Tetragonal RbTlK2Cd2O4 from first principles

This crystal was modelled from RbKCdO2 (I4mm) by making a 1 + 1 superlattice of Rb and Tl (001) planes.

How was it computed?
The geometry is from HSE06 (VASP, 520 eV cutoff) under symmetry constraints. Values from r2SCAN (VASP) and the machine-learned potential SevenNet-l3i5+D3(BJ) follow a separate relaxation.

Computing times, on virtual CPUs of a shared AMD EPYC server
Method | k-points | One run
HSE06 (VASP) | 5×5×2 | 15 min on 16 CPUs
r2SCAN (VASP) | 6×6×2 | 3.8 min on 2 CPUs
SCAN+rVV10 (VASP) | 6×6×2 | 5.4 min on 2 CPUs
TPSS (VASP) | 6×6×2 | 23 min on 2 CPUs
HSE03 (VASP) | 3×3×1 | 3 min on 2 CPUs
SevenNet-l3i5+D3(BJ) | n/a | under 1 s on 1 CPU
One run is the wall time to compute the 10-atom cell from scratch, at fixed geometry with those k-points, plus any analysis of its bands, orbitals and charges, which differs between methods. Semilocal runs correct the energies, forces and stresses of HSE06 (VASP) for a coarse k-mesh, and a single run's time leaves them out.

A machine-learned potential finds that this structure, once disturbed, distorts and gains at least 28 meV per atom. Spin-orbit coupling is left out of the properties listed below, though the crystal holds Tl. The HSE06 k-mesh is coarse, which can put its gap about 0.05 eV off.

Where are the atoms?
The crystal is tetragonal (P4mm). Its primitive cell in extended XYZ format, in Å:
10
Lattice="4.0654 0 0 0 4.0654 0 0 0 13.9757" pbc="T T T"
O 0 0 6.466
O 2.033 2.033 13.675
O 0 0 2.522
O 2.033 2.033 9.727
K 2.033 2.033 2.19
K 0 0 9.271
Tl 0 0 0.003
Rb 2.033 2.033 7.002
Cd 0 0 4.502
Cd 2.033 2.033 11.698

What is known of its stability?
At 0 K, SevenNet-l3i5+D3(BJ) finds it unstable, with imaginary vibration at the zone centre (down to 116i cm⁻¹).

What does the calculation predict?
Property | HSE06 | r2SCAN | SevenNet-l3i5+D3(BJ)
Band gap (eV) | 1.55 | 0.79 | n/a
Formation energy (eV/atom) | −0.901 | −1.070 | −0.995
Volume per atom (Å³) | 23.10 | 22.32 | 22.48
Harmonic-mean electron mass (m_e) | n/a | 1.102 | n/a
Harmonic-mean hole mass (m_e) | n/a | 0.55 | n/a

In HSE06 the gap is indirect; the conduction edge is mainly O p and Cd d.